TiAl5TaRe2 (Cm)

This crystal was built from Ti6TaMn2 (C2/m) by replacing 83.3% of the Ti by Al in an ordered pattern, then replacing Mn by Re.

Method
The geometry is from r2SCAN (VASP, 500 eV cutoff) under symmetry constraints. Values from PBEsol (VASP) and the machine-learned potential PET-OMat-S follow a separate relaxation.

Computing times, on virtual CPUs of a shared Intel Xeon server
Method | k-points | One run
r2SCAN (VASP) | 12×12×4 | not given
r2SCAN (GPAW) | 12×12×4 | 7.3 min on 8 CPUs
PBEsol (VASP) | 12×12×4 | not given
rSCAN (VASP) | 12×12×4 | not given
PET-OMat-S | n/a | under 1 s on 1 CPU
One run is the wall time to compute the 9-atom cell from scratch, at fixed geometry with those k-points, plus any analysis of its bands, orbitals and charges, which differs between methods.

The density of states is a broadened average over interpolated bands, and can be 20% or more from the value at the Fermi level itself.

Structure
data_TiAl5TaRe2
_symmetry_space_group_name_H-M 'Cm'
_symmetry_Int_Tables_number 8
_cell_length_a 9.65
_cell_length_b 3.264
_cell_length_c 9.133
_cell_angle_alpha 90
_cell_angle_beta 108.24
_cell_angle_gamma 90
loop_
_atom_site_label
_atom_site_fract_x
_atom_site_fract_y
_atom_site_fract_z
Al1 0.995 0 0.6717
Al2 0.0058 0 0.33
Al3 0.6706 0 0.8847
Al4 0.3243 0 0.1115
Ti1 0.6655 0 0.5588
Al5 0.3328 0 0.442
Re1 0.675 0 0.2232
Re2 0.3298 0 0.7734
Ta1 0.0011 0 0.0046

Properties
Property | Method and value
Formation energy (eV/atom) | r2SCAN gives −0.303, PBEsol gives −0.238, PET-OMat-S gives −0.240
Volume per atom (Å³) | r2SCAN gives 15.18, PBEsol gives 15.08, PET-OMat-S gives 15.48
Bulk modulus (GPa) | PET-OMat-S gives 149
Density of states at E_F (states/eV per atom) | r2SCAN gives 0.48, PBEsol gives 0.52

It has no band gap in r2SCAN, and the states at the Fermi level are mainly Ti d and Re d.

Stability
At 0 K, PET-OMat-S finds no imaginary vibration in a supercell of 36 atoms.